Monoclinic C5H5I3GaN from first principles

C5H5I3GaN was built from C5H5Br3GaN (P21/c) by replacing Br by I.

How was it computed?
We optimised the atoms and lattice with plane-wave rVV10 in our DFT code, keeping the symmetry. For comparison we relaxed it with the hybrid HSE06+D3(BJ) (our DFT code).

Computing times, on virtual CPUs of a shared AMD EPYC server
Method | k-points | One run
rVV10 (our DFT code) | 4×1×2 | 50 s on 4 CPUs
r2SCAN+D3(BJ) (our DFT code) | 4×1×2 | 53 s on 4 CPUs
DD-RSH-CAM (VASP) | 2×1×1 | not given
HSE06+D3(BJ) (our DFT code) | 3×1×2 | 81 s on 6 CPUs
One run is the wall time to compute the 60-atom cell from scratch, at fixed geometry with those k-points, plus any analysis of its bands, orbitals and charges, which differs between methods. One run of DD-RSH-CAM (VASP) leaves out the run for its permittivity. Semilocal runs correct the energies, forces and stresses of HSE06+D3(BJ) (our DFT code) for a coarse k-mesh, and a single run's time leaves them out.

Spin-orbit coupling is left out of the properties listed below, though the crystal holds I. The formation energy's elemental references include diamond-cubic C and the I2 molecule. HSE06+D3(BJ) (our DFT code): In tests on layered crystals, this functional made a layer's own lattice about 1% too small, and put the layers about 3% too close. The HSE06+D3(BJ) k-mesh is coarse, which can put its gap about 0.05 eV off.

Where are the atoms?
Monoclinic, P21/c (No. 14), with a = 7.079 Å, b = 16.655 Å, c = 10.850 Å, β = 118.1°
H 4e (0.421, 0.2832, 0.1065), 4e (0.324, 0.4285, 0.0913), 4e (0.389, 0.0285, 0.2687), 4e (0.014, 0.9782, 0.1137), 4e (0.056, 0.3307, 0.3956)
C 4e (0.539, 0.3284, 0.1684), 4e (0.488, 0.4095, 0.1598), 4e (0.648, 0.4647, 0.2380), 4e (0.144, 0.9370, 0.1755), 4e (0.103, 0.8551, 0.1697)
N 4e (0.741, 0.3019, 0.2521)
Ga 4e (0.179, 0.6839, 0.2489)
I 4e (0.187, 0.1866, 0.2538), 4e (0.152, 0.6178, 0.0272), 4e (0.528, 0.1192, 0.0282)

What does the calculation predict?
Property | rVV10 | HSE06+D3(BJ)
Band gap (eV) | 2.66 | 4.00
Formation energy (eV/atom) | −0.318 | −0.299
Volume per atom (Å³) | 18.80 | 18.50

In rVV10 the gap is indirect; the valence edge is mainly I p. BEEF-vdW in the program VASP disagrees on the volume per atom, giving 22.07 Å³. The hybrid DD-RSH-CAM in the program VASP disagrees on the band gap, giving 5.32 eV.

What is known of its stability?
At 0 K, rVV10 finds a vibration that is very soft or unstable.